Relaxed structures: Lu2Bi2AsCl

Hydrostatic pressure was applied to Lu2Bi2AsCl. The atoms and the lattice relaxed at each pressure.

Lu2Bi2AsCl (P3m1), at 1 GPa, relaxed in r2SCAN+D3(BJ) (our DFT code):
{"group": "P3m1", "cell": {"a": 3.82, "c": 25.963}, "sites": [["As", "1a", 0, 0, 0.3794], ["As", "1b", "1/3", "2/3", 0.7747], ["Bi", "1a", 0, 0, 0.1255], ["Bi", "1b", "1/3", "2/3", 0.038], ["Bi", "1b", "1/3", "2/3", 0.312], ["Bi", "1b", "1/3", "2/3", 0.5317], ["Cl", "1a", 0, 0, 0.6531], ["Cl", "1c", "2/3", "1/3", 0.2376], ["Lu", "1a", 0, 0, 0.841], ["Lu", "1c", "2/3", "1/3", 0.4483], ["Lu", "1c", "2/3", "1/3", 0.7145], ["Lu", "1c", "2/3", "1/3", 0.9441]]}

Lu2Bi2AsCl (P3m1), at 1 GPa, relaxed in PBE+D3(BJ) (VASP):
{"group": "P3m1", "cell": {"a": 3.765, "c": 26.176}, "sites": [["As", "1a", 0, 0, 0.3797], ["As", "1b", "1/3", "2/3", 0.7746], ["Bi", "1a", 0, 0, 0.1298], ["Bi", "1b", "1/3", "2/3", 0.0386], ["Bi", "1b", "1/3", "2/3", 0.3109], ["Bi", "1b", "1/3", "2/3", 0.5337], ["Cl", "1a", 0, 0, 0.651], ["Cl", "1c", "2/3", "1/3", 0.2347], ["Lu", "1a", 0, 0, 0.8416], ["Lu", "1c", "2/3", "1/3", 0.4486], ["Lu", "1c", "2/3", "1/3", 0.7135], ["Lu", "1c", "2/3", "1/3", 0.9434]]}

Lu2Bi2AsCl (P3m1), at 2 GPa, relaxed in r2SCAN+D3(BJ) (our DFT code):
{"group": "P3m1", "cell": {"a": 3.788, "c": 25.795}, "sites": [["As", "1a", 0, 0, 0.3798], ["As", "1b", "1/3", "2/3", 0.7742], ["Bi", "1a", 0, 0, 0.1271], ["Bi", "1b", "1/3", "2/3", 0.0385], ["Bi", "1b", "1/3", "2/3", 0.3116], ["Bi", "1b", "1/3", "2/3", 0.5332], ["Cl", "1a", 0, 0, 0.6515], ["Cl", "1c", "2/3", "1/3", 0.2361], ["Lu", "1a", 0, 0, 0.8411], ["Lu", "1c", "2/3", "1/3", 0.4491], ["Lu", "1c", "2/3", "1/3", 0.7135], ["Lu", "1c", "2/3", "1/3", 0.9442]]}

Lu2Bi2AsCl (P3m1), at 2 GPa, relaxed in PBE+D3(BJ) (VASP):
{"group": "P3m1", "cell": {"a": 3.733, "c": 26.033}, "sites": [["As", "1a", 0, 0, 0.3801], ["As", "1b", "1/3", "2/3", 0.7746], ["Bi", "1a", 0, 0, 0.1305], ["Bi", "1b", "1/3", "2/3", 0.0388], ["Bi", "1b", "1/3", "2/3", 0.3103], ["Bi", "1b", "1/3", "2/3", 0.5354], ["Cl", "1a", 0, 0, 0.6499], ["Cl", "1c", "2/3", "1/3", 0.2327], ["Lu", "1a", 0, 0, 0.842], ["Lu", "1c", "2/3", "1/3", 0.4493], ["Lu", "1c", "2/3", "1/3", 0.7129], ["Lu", "1c", "2/3", "1/3", 0.9436]]}

Lu2Bi2AsCl (P3m1), at 3 GPa, relaxed in r2SCAN+D3(BJ) (our DFT code):
{"group": "P3m1", "cell": {"a": 3.758, "c": 25.691}, "sites": [["As", "1a", 0, 0, 0.3803], ["As", "1b", "1/3", "2/3", 0.7739], ["Bi", "1a", 0, 0, 0.1283], ["Bi", "1b", "1/3", "2/3", 0.0385], ["Bi", "1b", "1/3", "2/3", 0.3115], ["Bi", "1b", "1/3", "2/3", 0.5345], ["Cl", "1a", 0, 0, 0.6503], ["Cl", "1c", "2/3", "1/3", 0.235], ["Lu", "1a", 0, 0, 0.8411], ["Lu", "1c", "2/3", "1/3", 0.4498], ["Lu", "1c", "2/3", "1/3", 0.7127], ["Lu", "1c", "2/3", "1/3", 0.944]]}

Lu2Bi2AsCl (P3m1), at 3 GPa, relaxed in PBE+D3(BJ) (VASP):
{"group": "P3m1", "cell": {"a": 3.702, "c": 25.948}, "sites": [["As", "1a", 0, 0, 0.3804], ["As", "1b", "1/3", "2/3", 0.7748], ["Bi", "1a", 0, 0, 0.131], ["Bi", "1b", "1/3", "2/3", 0.0388], ["Bi", "1b", "1/3", "2/3", 0.3097], ["Bi", "1b", "1/3", "2/3", 0.5367], ["Cl", "1a", 0, 0, 0.6493], ["Cl", "1c", "2/3", "1/3", 0.231], ["Lu", "1a", 0, 0, 0.8424], ["Lu", "1c", "2/3", "1/3", 0.4497], ["Lu", "1c", "2/3", "1/3", 0.7126], ["Lu", "1c", "2/3", "1/3", 0.9437]]}

Lu2Bi2AsCl (P3m1), at 4 GPa, relaxed in r2SCAN+D3(BJ) (our DFT code):
{"group": "P3m1", "cell": {"a": 3.728, "c": 25.621}, "sites": [["As", "1a", 0, 0, 0.3807], ["As", "1b", "1/3", "2/3", 0.7737], ["Bi", "1a", 0, 0, 0.1293], ["Bi", "1b", "1/3", "2/3", 0.0384], ["Bi", "1b", "1/3", "2/3", 0.3114], ["Bi", "1b", "1/3", "2/3", 0.5355], ["Cl", "1a", 0, 0, 0.6494], ["Cl", "1c", "2/3", "1/3", 0.2342], ["Lu", "1a", 0, 0, 0.8412], ["Lu", "1c", "2/3", "1/3", 0.4504], ["Lu", "1c", "2/3", "1/3", 0.7121], ["Lu", "1c", "2/3", "1/3", 0.9437]]}

Lu2Bi2AsCl (P3m1), at 4 GPa, relaxed in PBE+D3(BJ) (VASP):
{"group": "P3m1", "cell": {"a": 3.655, "c": 26.079}, "sites": [["As", "1a", 0, 0, 0.3814], ["As", "1b", "1/3", "2/3", 0.7748], ["Bi", "1a", 0, 0, 0.1321], ["Bi", "1b", "1/3", "2/3", 0.0378], ["Bi", "1b", "1/3", "2/3", 0.3096], ["Bi", "1b", "1/3", "2/3", 0.5382], ["Cl", "1a", 0, 0, 0.6489], ["Cl", "1c", "2/3", "1/3", 0.2294], ["Lu", "1a", 0, 0, 0.8423], ["Lu", "1c", "2/3", "1/3", 0.4503], ["Lu", "1c", "2/3", "1/3", 0.7124], ["Lu", "1c", "2/3", "1/3", 0.9429]]}
